Computed properties of LaYGa2Ge2 (P-3m1)

This crystal was derived from LaYGa2Al2 (P-3m1) by replacing Al by Ge.

How was it computed?
Our DFT code relaxed the cell in PBEsol, with our DFT code's soft PAW datasets, plane waves to 420 eV, Gaussian smearing of 0.1 eV. A copy was also relaxed with the machine-learned potential PET-OMat-S.

Computing times, on virtual CPUs of a shared AMD EPYC server
Method | k-points | One run
PBEsol (our DFT code) | 10×10×5 | 32 s on 1 CPU
MS2 (GPAW) | 10×10×5 | not given
HSE06 (our DFT code) | 8×8×4 | 64 s on 4 CPUs
HSEsol (our DFT code) | 8×8×4 | 84 s on 4 CPUs
PET-OMat-S | n/a | under 1 s on 1 CPU
One run is the wall time to compute the 6-atom cell from scratch, at fixed geometry with those k-points, plus any analysis of its bands, orbitals and charges, which differs between methods.

The plasma energy is the unscreened one, from the bands' slopes on the Fermi surface, which was sampled on a fine grid of its own, and not on the k-mesh. It is not the plasmon's energy, which is shifted by transitions between bands. Among metals that have been measured, Drude fits to optical data mostly come within 10% of such values for simple and noble metals. They are up to about 40% lower for transition metals and their compounds, and lower still for strongly correlated ones. The mean over directions is a root mean square. The product ρλ of resistivity and mean free path follows from the Fermi surface alone, which was sampled on a fine grid of its own, and not on the k-mesh. It assumes one mean free path λ for all electrons, and gives neither ρ nor λ by itself. The smaller it is, the less resistivity a thin film's or wire's surfaces add. As a guide to real films it is rough: among metals that have been measured, fits to resistivity against thickness match it for some, and are larger for most, at times tenfold. The mean over directions is a harmonic one. A review of the runs doubts the formation energy, volume per atom, Drude plasma energy (mean over directions) and resistivity times mean free path, ρλ (mean over directions) from PBEsol (our DFT code), MS2 (GPAW) and HSE06 (our DFT code), as the cell's symmetry or starting geometry may have kept it from a lower structure. A review of the runs doubts the formation energy and volume per atom from PET-OMat-S, as this method may have relaxed the cell to another structure than the given one.

Where are the atoms?
The crystal is trigonal (P-3m1). Its primitive cell in JSON:
{"lattice_angstrom": [[4.2215, 0.0, 0.0], [-2.1107, 3.6559, 0.0], [0.0, 0.0, 8.2455]], "species": ["Ge", "Ge", "Ga", "Ga", "Y", "La"], "fractional": [[0.3333, 0.6667, 0.7418], [0.6667, 0.3333, 0.2582], [0.3333, 0.6667, 0.2636], [0.6667, 0.3333, 0.7364], [0.0, 0.0, 0.5], [0.0, 0.0, 0.0]]}

What does the calculation predict?
Property | Method and value
Formation energy (eV/atom) | PBEsol gives −0.730, PET-OMat-S gives −0.703
Volume per atom (Å³) | PBEsol gives 21.21, PET-OMat-S gives 22.69
Drude plasma energy (mean over directions), in eV | PBEsol gives 3.39
Resistivity times mean free path, ρλ (mean over directions), in 10⁻¹⁶ Ω m² | PBEsol gives 26.9

It has no band gap in PBEsol. It has none in HSE06 or HSEsol either. SOGGA in the program VASP has no result, as it relaxes the parent to another structure.

What is known of its stability?
At 0 K, PBEsol finds it unstable, with imaginary vibration at the zone centre (down to 50i cm⁻¹).